AgSn2As2 (R-3m)

This crystal was derived from NaSn2As2 (R-3m) by replacing Na by Ag.

How was it computed?
We optimised the atoms and lattice with plane-wave r2SCAN in VASP, keeping the symmetry. For comparison we relaxed it with PBEsol (GPAW).

Computing times, on virtual CPUs of a shared server
Method | k-points | One run
r2SCAN (VASP) | 10×10×10 | not given
r2SCAN (GPAW) | 10×10×10 | 16 min on 8 CPUs
PBEsol (GPAW) | 10×10×10 | 2.2 min on 8 CPUs
LAK (VASP) | 10×10×10 | not given
One run is the wall time to compute the 5-atom cell from scratch, at fixed geometry with those k-points, plus any analysis of its bands, orbitals and charges, which differs between methods.

A machine-learned potential finds that this structure, once disturbed, distorts and gains at least 7 meV per atom. The density of states is a broadened average over interpolated bands, and can be 20% or more from the value at the Fermi level itself.

What does the calculation predict?
Property | Method and value
Formation energy (eV/atom) | r2SCAN gives 0.020, PBEsol gives 0.018
Volume per atom (Å³) | r2SCAN gives 23.85, PBEsol gives 22.79
Density of states at E_F (states/eV per atom) | r2SCAN gives 0.32, PBEsol gives 0.37

It has no band gap in r2SCAN, and the states at the Fermi level are mainly As p and Sn p. The machine-learned potential PET-OMat-S has no result, as its relaxation didn't settle in 90 steps.

What is known of its stability?
At 0 K, local-orbital PBEsol in the program SIESTA finds no imaginary vibration at the zone centre.

Where are the atoms?
The crystal is trigonal (R-3m). Its primitive cell in POSCAR format:
AgSn2As2
1.0
1.9995 3.4632 0
-1.9995 3.4632 0
0 -2.3088 8.61
Ag As Sn
1 2 2
Direct
0 0 0
0.3981 0.3981 0.1942
0.6019 0.6019 0.8058
0.2131 0.2131 0.6392
0.7869 0.7869 0.3608